Relaxed structures: WO3

In WO3, one W atom in 8 was replaced by Sn or Te. All runs used one cell of 32 atoms, in which the atoms and the lattice relaxed.

Sn substituting for W in WO3 (Pm-3m), 1 in 8, spin-polarized, relaxed in r2SCAN (VASP):
{"group": "Pm-3m", "cell": {"a": 7.67}, "sites": [["O", "6e", 0, 0, 0.2609], ["O", "6f", 0.2506, 0.5, 0.5], ["O", "12h", 0, 0.2522, 0.5], ["Sn", "1a", 0, 0, 0], ["W", "1b", 0.5, 0.5, 0.5], ["W", "3c", 0, 0.5, 0.5], ["W", "3d", 0, 0, 0.5]]}

Sn substituting for W in WO3 (Pm-3m), 1 in 8, spin-polarized, relaxed in PBEsol (GPAW):
{"group": "Pm-3m", "cell": {"a": 7.656}, "sites": [["O", "6e", 0, 0, 0.2611], ["O", "6f", 0.2506, 0.5, 0.5], ["O", "12h", 0, 0.2523, 0.5], ["Sn", "1a", 0, 0, 0], ["W", "1b", 0.5, 0.5, 0.5], ["W", "3c", 0, 0.5, 0.5], ["W", "3d", 0, 0, 0.5]]}

Te substituting for W in WO3 (Pm-3m), 1 in 8, relaxed in r2SCAN (GPAW):
{"group": "Pm-3m", "cell": {"a": 7.575}, "sites": [["O", "6e", 0, 0, 0.2493], ["O", "6f", 0.25, 0.5, 0.5], ["O", "12h", 0, 0.25, 0.5], ["Te", "1a", 0, 0, 0], ["W", "1b", 0.5, 0.5, 0.5], ["W", "3c", 0, 0.5, 0.5], ["W", "3d", 0, 0, 0.5]]}

Te substituting for W in WO3 (Pm-3m), 1 in 8, relaxed in PBEsol (GPAW):
{"group": "Pm-3m", "cell": {"a": 7.591}, "sites": [["O", "6e", 0, 0, 0.25], ["O", "6f", 0.25, 0.5, 0.5], ["O", "12h", 0, 0.2499, 0.5], ["Te", "1a", 0, 0, 0], ["W", "1b", 0.5, 0.5, 0.5], ["W", "3c", 0, 0.5, 0.5], ["W", "3d", 0, 0, 0.5]]}
